Relaxed structures: ZnSiO3

One point defect at a time was put into ZnSiO3: O vacancy (4-fold site); Si vacancy. The perfect cell has 40 atoms. Its lattice was held, and the atoms relaxed.

A neutral O vacancy (4-fold site) in ZnSiO3 (Pnma), 40-atom cell, relaxed in r2SCAN:
39
Lattice="-4.9101 0 -4.811 4.9101 0 -4.811 0 -6.988 0" pbc="T T T"
O -1.462 -3.143 -8.139
O -1.462 -0.351 -8.139
O -0.153 -5.241 -7.714
Zn -2.258 -5.241 -7.158
Si -0.003 -3.486 -7.196
Zn 2.257 -1.747 -7.214
Si -0.003 -0.008 -7.196
O 0.154 -1.747 -6.687
O 1.476 -6.608 -6.292
O 1.476 -3.874 -6.292
O -3.448 -6.584 -6.207
O -3.448 -3.898 -6.207
O 3.949 -6.66 -5.724
O -1.004 -6.605 -5.728
O -1.004 -3.877 -5.728
O 3.949 -3.822 -5.724
O -2.286 -1.747 -5.318
O 2.616 -1.747 -5.274
Zn -4.667 -5.241 -4.872
Si 2.469 -6.948 -4.836
Zn 0.195 -5.241 -4.829
Si 2.469 -3.534 -4.836
Si -2.453 -3.417 -4.797
Zn 4.686 -1.747 -4.777
Si -2.453 -0.077 -4.797
Zn -0.116 -1.747 -4.726
O 2.297 -5.241 -4.322
O 1.009 -3.16 -3.843
O -3.915 -3.086 -3.841
O -3.915 -0.408 -3.841
O 1.009 -0.334 -3.843
O -1.441 -3.082 -3.346
O -1.441 -0.412 -3.346
Zn -2.501 -5.241 -2.926
O -0.196 -5.241 -2.869
Zn 2.258 -1.747 -2.498
Si -0.019 -6.969 -2.374
Si -0.019 -3.513 -2.374
O 0.215 -1.747 -1.916

A neutral O vacancy (4-fold site) in ZnSiO3 (Pnma), 40-atom cell, relaxed in PBEsol:
39
Lattice="-4.9128 0 -4.8176 4.9128 0 -4.8176 0 -7.0022 0" pbc="T T T"
O -1.468 -3.145 -8.145
O -1.468 -0.356 -8.145
O -0.161 -5.252 -7.733
Zn -2.258 -5.252 -7.168
Si -0.002 -3.494 -7.206
Zn 2.256 -1.751 -7.224
Si -0.002 -0.007 -7.206
O 0.162 -1.751 -6.69
O 1.483 -6.615 -6.308
O 1.483 -3.889 -6.308
O -3.448 -6.591 -6.218
O -3.448 -3.913 -6.218
O 3.956 -6.669 -5.725
O -1.001 -6.613 -5.731
O -1.001 -3.891 -5.731
O 3.956 -3.834 -5.725
O -2.279 -1.751 -5.332
O 2.624 -1.751 -5.287
Zn -4.662 -5.252 -4.879
Si 2.47 -6.963 -4.842
Zn 0.194 -5.252 -4.832
Si 2.47 -3.54 -4.842
Si -2.453 -3.425 -4.801
Zn 4.687 -1.751 -4.785
Si -2.453 -0.076 -4.801
Zn -0.119 -1.751 -4.732
O 2.287 -5.252 -4.321
O 1.005 -3.162 -3.853
O -3.922 -3.086 -3.85
O -3.922 -0.416 -3.85
O 1.005 -0.339 -3.853
O -1.445 -3.081 -3.346
O -1.445 -0.42 -3.346
Zn -2.506 -5.252 -2.938
O -0.208 -5.252 -2.878
Zn 2.259 -1.751 -2.5
Si -0.018 -6.984 -2.376
Si -0.018 -3.52 -2.376
O 0.225 -1.751 -1.914

A neutral O vacancy (4-fold site) in ZnSiO3 (Pnma), 40-atom cell, relaxed in r2SCAN+D3(BJ):
39
Lattice="-4.8967 0 -4.7972 4.8967 0 -4.7972 0 -6.9648 0" pbc="T T T"
O -1.459 -3.132 -8.115
O -1.459 -0.35 -8.115
O -0.153 -5.224 -7.692
Si -0.003 -3.475 -7.176
Zn 2.248 -1.741 -7.195
Si -0.003 -0.007 -7.176
Zn -2.249 -5.224 -7.138
O 0.154 -1.741 -6.669
O 1.475 -6.585 -6.276
O 1.475 -3.862 -6.276
O -3.437 -6.562 -6.192
O -3.437 -3.885 -6.192
O -0.999 -6.582 -5.711
O 3.94 -6.637 -5.706
O -0.999 -3.865 -5.711
O 3.94 -3.81 -5.706
O -2.279 -1.741 -5.302
O 2.607 -1.741 -5.259
Zn -4.647 -5.224 -4.857
Si 2.463 -6.926 -4.821
Zn 0.199 -5.224 -4.816
Si 2.463 -3.521 -4.821
Si -2.446 -3.41 -4.783
Zn 4.671 -1.741 -4.762
Si -2.446 -0.072 -4.783
Zn -0.122 -1.741 -4.712
O 2.29 -5.224 -4.309
O 1.003 -3.15 -3.834
O -3.906 -3.077 -3.831
O -3.906 -0.405 -3.831
O 1.003 -0.332 -3.834
O -1.44 -3.073 -3.335
O -1.44 -0.41 -3.335
Zn -2.488 -5.224 -2.913
O -0.198 -5.224 -2.861
Zn 2.249 -1.741 -2.488
Si -0.018 -6.946 -2.368
Si -0.018 -3.501 -2.368
O 0.213 -1.741 -1.911

A neutral Si vacancy in ZnSiO3 (Pnma), 40-atom cell, spin-polarized, relaxed in r2SCAN (doubtful: the cells may differ in a second way, such as a distortion that only some of them made, so their differences needn't come from the stated change):
39
Lattice="-4.9101 0 -4.811 4.9101 0 -4.811 0 -6.988 0" pbc="T T T"
O 1.455 -0.456 -8.189
O 0.042 -5.404 -7.772
Zn -2.362 -1.65 -7.25
Zn 2.362 -5.338 -7.183
Zn -1.755 -4.75 -7.223
Zn 1.755 -2.238 -7.21
Si 0 0 -7.217
O -0.042 -1.584 -6.661
O -3.379 -3.87 -6.304
O 3.487 -6.613 -6.193
O -1.455 -6.532 -6.244
O 1.568 -3.927 -6.16
O -3.918 -6.674 -5.781
O 1.069 -6.534 -5.799
O -1.039 -3.841 -5.637
O 2.415 -1.76 -5.386
O -2.363 -1.701 -5.332
Zn -4.734 -5.152 -4.845
Zn 0.148 -5.117 -4.831
Si -2.455 -3.494 -4.811
Si 2.455 -3.494 -4.811
Zn 4.762 -1.871 -4.791
Zn -0.176 -1.836 -4.777
Si -2.455 0 -4.811
Si 2.455 0 -4.811
O -2.547 -5.287 -4.29
O 2.495 -5.228 -4.236
O -3.871 -3.147 -3.985
O 0.899 -3.178 -3.878
O 3.841 -0.454 -3.824
O -0.992 -0.314 -3.841
O 3.343 -3.061 -3.462
O 1.423 -0.375 -3.429
O -1.531 -3.118 -3.319
O -0.056 -5.233 -2.886
Si 0 -3.494 -2.406
Si 0 0 -2.406
O 0.056 -1.755 -1.925
O -0.899 -3.81 -0.933

A neutral Si vacancy in ZnSiO3 (Pnma), 40-atom cell, spin-polarized, relaxed in PBEsol (doubtful):
39
Lattice="-4.9128 0 -4.8176 4.9128 0 -4.8176 0 -7.0022 0" pbc="T T T"
O 0.059 -5.409 -7.77
Zn -2.326 -1.653 -7.257
Zn 2.326 -5.349 -7.196
Zn -1.753 -4.762 -7.233
Zn 1.753 -2.24 -7.22
Si 0 0 -7.226
O -0.059 -1.593 -6.683
O -1.473 -6.55 -6.26
O -3.383 -3.879 -6.317
O 3.472 -6.621 -6.226
O 1.558 -3.936 -6.165
O 1.051 -6.558 -5.79
O -1.032 -3.84 -5.645
O 2.413 -1.756 -5.389
O -2.376 -1.707 -5.339
Zn -4.736 -5.151 -4.833
Zn 0.154 -5.114 -4.844
Si -2.456 -3.501 -4.818
Si 2.456 -3.501 -4.818
Zn -0.177 -1.851 -4.802
Zn 4.759 -1.888 -4.791
Si -2.456 0 -4.818
Si 2.456 0 -4.818
O -2.537 -5.295 -4.297
O 2.5 -5.246 -4.246
O -3.881 -3.162 -3.991
O 0.903 -3.174 -3.881
O -0.977 -0.324 -3.859
O 3.861 -0.445 -3.846
O 3.355 -3.066 -3.47
O -3.44 -0.452 -3.375
O 1.441 -0.381 -3.41
O -1.53 -3.123 -3.318
O -0.047 -5.246 -2.9
Si 0 -3.501 -2.409
Si 0 0 -2.409
O 0.047 -1.756 -1.918
O 0.977 -6.678 -0.959
O -0.903 -3.828 -0.937

A neutral Si vacancy in ZnSiO3 (Pnma), 40-atom cell, spin-polarized, relaxed in r2SCAN+D3(BJ) (doubtful: the cells may differ in a second way, such as a distortion that only some of them made, so their differences needn't come from the stated change):
39
Lattice="-4.8967 0 -4.7972 4.8967 0 -4.7972 0 -6.9648 0" pbc="T T T"
O 1.457 -0.452 -8.159
O 0.044 -5.38 -7.747
Zn 2.357 -5.319 -7.164
Zn -1.753 -4.737 -7.202
Zn 1.753 -2.228 -7.19
Zn -2.357 -1.646 -7.228
Si 0 0 -7.196
O -0.044 -1.585 -6.645
O -3.37 -3.861 -6.285
O 3.475 -6.591 -6.178
O -1.457 -6.513 -6.232
O 1.558 -3.913 -6.146
O -3.91 -6.654 -5.759
O 1.061 -6.516 -5.781
O -1.032 -3.825 -5.624
O 2.409 -1.753 -5.37
O -2.361 -1.698 -5.314
Zn -4.725 -5.134 -4.83
Zn 0.144 -5.103 -4.816
Si -2.448 -3.482 -4.797
Si 2.448 -3.482 -4.797
Zn 4.753 -1.862 -4.778
Zn -0.171 -1.831 -4.764
Si -2.448 0 -4.797
Si 2.448 0 -4.797
O -2.536 -5.266 -4.28
O 2.487 -5.211 -4.224
O -3.865 -3.139 -3.971
O 0.901 -3.166 -3.866
O 3.836 -0.449 -3.814
O -0.986 -0.311 -3.835
O 3.339 -3.052 -3.449
O 1.422 -0.374 -3.417
O -1.527 -3.104 -3.309
O -0.057 -5.214 -2.876
Si 0 -3.482 -2.399
Si 0 0 -2.399
O 0.057 -1.751 -1.921
O -0.901 -3.799 -0.931
